Relaxed structures: C8H21NO4S

In C8H21NO4S, every S atom was replaced by Se or Te. Each began in the structure of C8H21NO4S, and the atoms and the lattice relaxed within its symmetry.

C8H21NO4Se (P-1), held on the lattice of C8H21NO4S, relaxed in rVV10:
{"group": "P-1", "cell": {"a": 8.011, "b": 8.379, "c": 9.598, "alpha": 64.72, "beta": 78.18, "gamma": 76.24}, "sites": [["C", "2i", 0.0581, 0.4702, 0.3062], ["C", "2i", 0.1717, 0.0583, 0.6669], ["C", "2i", 0.1772, 0.8668, 0.6841], ["C", "2i", 0.2112, 0.5694, 0.2642], ["C", "2i", 0.2528, 0.8473, 0.5305], ["C", "2i", 0.2828, 0.7275, 0.8141], ["C", "2i", 0.3054, 0.594, 0.102], ["C", "2i", 0.3429, 0.4656, 0.3821], ["H", "2i", 0.0009, 0.5529, 0.5747], ["H", "2i", 0.0438, 0.4569, 0.7702], ["H", "2i", 0.044, 0.8383, 0.7135], ["H", "2i", 0.0791, 0.6676, 0.9915], ["H", "2i", 0.0948, 0.1542, 0.5736], ["H", "2i", 0.1031, 0.3392, 0.2987], ["H", "2i", 0.1139, 0.0794, 0.7729], ["H", "2i", 0.1645, 0.7033, 0.2662], ["H", "2i", 0.1652, 0.839, 0.9776], ["H", "2i", 0.1732, 0.94, 0.4379], ["H", "2i", 0.2599, 0.7108, 0.5396], ["H", "2i", 0.2832, 0.4487, 0.5002], ["H", "2i", 0.2992, 0.5933, 0.8151], ["H", "2i", 0.303, 0.0909, 0.6364], ["H", "2i", 0.3454, 0.4645, 0.0922], ["H", "2i", 0.3839, 0.8808, 0.4929], ["H", "2i", 0.3907, 0.3306, 0.3836], ["H", "2i", 0.41, 0.763, 0.8014], ["H", "2i", 0.4187, 0.6571, 0.0789], ["H", "2i", 0.454, 0.5339, 0.3542], ["H", "2i", 0.4642, 0.1084, 0.8303], ["N", "2i", 0.1955, 0.713, 0.9733], ["O", "2i", 0.1455, 0.3512, 0.0148], ["O", "2i", 0.1598, 0.0029, 0.0558], ["O", "2i", 0.3839, 0.2223, 0.8313], ["O", "2i", 0.4217, 0.0923, 0.1444], ["Se", "2i", 0.2713, 0.1604, 0.0236]]}
